BaCd2CuO4 (Amm2)

This crystal was modelled from BaCu3O4 (Cmmm) by replacing 66.7% of the Cu by Cd in an ordered pattern.

The geometry is from r2SCAN (our DFT code, 500 eV cutoff) under symmetry constraints. Values from the hybrid HSE06 (our DFT code), PBEsol (our DFT code) and the machine-learned potential MACE-MPA-0 follow a separate relaxation.

Computing times, on virtual CPUs of a shared AMD EPYC server
Method | k-points | One run
r2SCAN (our DFT code) | 8×8×10 | 2.9 min on 1 CPU
PBEsol (our DFT code) | 8×8×10 | 1.9 min on 1 CPU
HSE06 (our DFT code) | 7×7×8 | 73 s on 8 CPUs
MACE-MPA-0 | n/a | under 1 s on 1 CPU
PBEsol+DMFT (w2dynamics) | 10×6×6 | not given
One run is the wall time to compute the 8-atom cell from scratch, at fixed geometry with those k-points, plus any analysis of its bands, orbitals and charges, which differs between methods. DMFT's k-points and times are for primitive cells, which can have fewer atoms, and one run covers its bands and all the iterations of its loop.

A machine-learned potential finds that this structure, once disturbed, distorts and gains at least 42 meV per atom. HSE06 tends to make a metal's bands too wide and its moments too large, so a GGA is often nearer to measurement. The density of states is a broadened average over interpolated bands, and can be 20% or more from the value at the Fermi level itself.

data_BaCd2CuO4
_symmetry_space_group_name_H-M 'Amm2'
_symmetry_Int_Tables_number 38
_cell_length_a 3.782
_cell_length_b 6.057
_cell_length_c 11.906
_cell_angle_alpha 90
_cell_angle_beta 90
_cell_angle_gamma 90
loop_
_atom_site_label
_atom_site_fract_x
_atom_site_fract_y
_atom_site_fract_z
O1 0.5 0.2738 0.3717
O2 0.5 0.2677 0.1331
Cd1 0.5 0 0.4977
Cd2 0.5 0 0.2506
Cu1 0.5 0 0.7504
Ba1 0 0 0.9917

At 0 K, r2SCAN finds it unstable, with imaginary vibration at the zone centre (down to 57i cm⁻¹).

Method | Formation energy (eV/atom) | Volume per atom (Å³) | Density of states within 0.4 eV of E_F (states/eV per atom)
r2SCAN | −1.304 | 17.04 | 0.27
HSE06 | −1.093 | 17.31 | 0.22
PBEsol | −1.165 | 16.74 | 0.27
MACE-MPA-0 | −1.284 | 18.30 | n/a

It has no band gap in r2SCAN, and the states at the Fermi level are mainly Cu d and O p. It has none in HSE06 either. The hybrid HSE06 in the program VASP has no result, as it failed a test of convergence. Dynamical mean-field theory (PBEsol+DMFT in w2dynamics; U = 9.4 eV and J = 0.98 eV on Cu d; a static U of 8 eV on O p) describes the paramagnet at 600 K. Such results depend on U and J, and a gap is typically 0.6 eV off. The paramagnet is an insulator, whose states are 32% Cu d just below the gap and 1% just above. It has a gap of about 1.4 eV and unscreened d moments of up to 0.8 μB.